Computed properties of LaYB4C4 (P4/m)

LaYB4C4 was derived from YB2C2 (P4/mbm) by replacing 50% of the Y by La in an ordered pattern.

Structure relaxed by PBEsol in the program VASP. Relaxed separately: the machine-learned potential PET-MAD-S 1.6, r2SCAN (VASP) and PBE (GPAW).

Computing times, on virtual CPUs of a shared server
Method | k-points | One run
PBEsol (VASP) | 6×6×9 | not given
PBE (GPAW) | 6×6×9 | 3.3 min on 2 CPUs
r2SCAN (VASP) | 6×6×9 | not given
PET-MAD-S 1.6 | n/a | under 1 s on 1 CPU
One run is the wall time to compute the 10-atom cell from scratch, at fixed geometry with those k-points, plus any analysis of its bands, orbitals and charges, which differs between methods.

The density of states is a broadened average over interpolated bands, and can be 20% or more from the value at the Fermi level itself. The formation energy's elemental references include diamond-cubic C.

The crystal is tetragonal, P4/m (No. 83), with a = 5.364 Å, c = 3.713 Å. Its sites are B 4k (0.361, 0.135, 1/2); C 4k (0.160, 0.336, 1/2); La 1c (1/2, 1/2, 0); Y 1a (0, 0, 0).

At 0 K, PBEsol finds no imaginary vibration at the zone centre. Its PBEsol energy of mixing from YB2C2 and LaB2C2 in the P4/mbm structure is +17 meV/atom.

Formation energy (eV/atom): PBEsol gives −0.473, PET-MAD-S 1.6 gives −0.562, PBE gives −0.481
Volume per atom (Å³): PBEsol gives 10.68, PET-MAD-S 1.6 gives 11.01, r2SCAN gives 10.95, PBE gives 10.97
Bulk modulus (GPa): PBEsol gives 177, PET-MAD-S 1.6 gives 153
Density of states within 0.4 eV of E_F (states/eV per atom): PBEsol gives 0.19, r2SCAN gives 0.18, PBE gives 0.19
Shear modulus (GPa): PBEsol gives 122, PET-MAD-S 1.6 gives 94
Debye temperature from elasticity (K): PBEsol gives 741, PET-MAD-S 1.6 gives 656

It has no band gap in PBEsol.